Crystal record: Nb3Mo2CrC4N2 (C2/m)

This crystal was modelled from Nb3Mo2CrN6 (C2/m; itself made from MoN by substitution) by replacing 66.7% of the N by C in an ordered pattern.

Method
The geometry is from PBEsol (our DFT code, 420 eV cutoff) under symmetry constraints. Values from the hybrid HSE06 (our DFT code) and the machine-learned potential PET-OMat-S follow a separate relaxation.

Computing times, on virtual CPUs of a shared AMD EPYC server
Method | k-points | One run
PBEsol (our DFT code) | 11×11×5 | 83 s on 1 CPU
r2SCAN (VASP) | 11×11×5 | not given
HSE06 (our DFT code) | 10×10×5 | 71 s on 8 CPUs
PET-OMat-S | n/a | under 1 s on 1 CPU
PBEsol+DMFT (w2dynamics) | 12×12×6 | not given
One run is the wall time to compute the 12-atom cell from scratch, at fixed geometry with those k-points, plus any analysis of its bands, orbitals and charges, which differs between methods. DMFT's k-points and times are for primitive cells, which can have fewer atoms, and one run covers its bands and all the iterations of its loop.

The properties listed below are for a state without spin. A further run found that under PBEsol a magnetic state lies lower, so the missing moment comes from the set-up and isn't that functional's prediction. Bulk Nb3Mo2CrC4N2 was computed without spin, since parallel spins gain little or nothing in it. At its relaxed geometry under PBEsol, an antiparallel start keeps its moments and ends about 25 meV per magnetic atom lower, so the moment, gap and stability given are not the ground state's. The formation energy's elemental references include diamond-cubic C. HSE06 tends to make a metal's bands too wide and its moments too large, so a GGA is often nearer to measurement. The density of states is a broadened average over interpolated bands, and can be 20% or more from the value at the Fermi level itself.

Structure
The crystal is monoclinic, C2/m (No. 12), with a = 12.345 Å, b = 2.915 Å, c = 7.559 Å, β = 114.1°. Its sites are C 4i (0.1432, 0, 0.026), 4i (0.1898, 0, 0.640); N 4i (0.5244, 0, 0.316); Cr 2c (0, 0, 1/2); Nb 2b (0, 1/2, 0), 4i (0.1627, 0, 0.335); Mo 4i (0.3342, 0, 0.171).

Properties
Formation energy (eV/atom): PBEsol gives −0.343, HSE06 gives −0.176, PET-OMat-S gives −0.261
Volume per atom (Å³): PBEsol gives 10.34, HSE06 gives 10.36, PET-OMat-S gives 10.80
Bulk modulus (GPa): PET-OMat-S gives 262
Density of states within 0.4 eV of E_F (states/eV per atom): PBEsol gives 0.50, HSE06 gives 0.34

It has no band gap in PBEsol, and the states at the Fermi level are mainly Nb d, Mo d and Cr d. It has none in HSE06 either. Dynamical mean-field theory (PBEsol+DMFT in w2dynamics; U = 5.7 eV and J = 0.7 eV on Cr d; U = 3.7 eV and J = 0.53 eV on Mo d; U = 3.1 eV and J = 0.48 eV on Nb d; a static U of 6 eV on N p) describes the paramagnet at 600 K. Such results depend on U and J, and some true Mott insulators stay metals. The paramagnet is a Fermi liquid. It has a mass enhancement of 1.4 and unscreened d moments of up to 0.8 μB.

Stability
At 0 K, PET-OMat-S finds no imaginary vibration in a supercell of 24 atoms. Its PBEsol energy of mixing from Nb3Mo2CrN6 and Nb3Mo2CrC6 in the C2/m structure is −19 meV/atom, with no moment.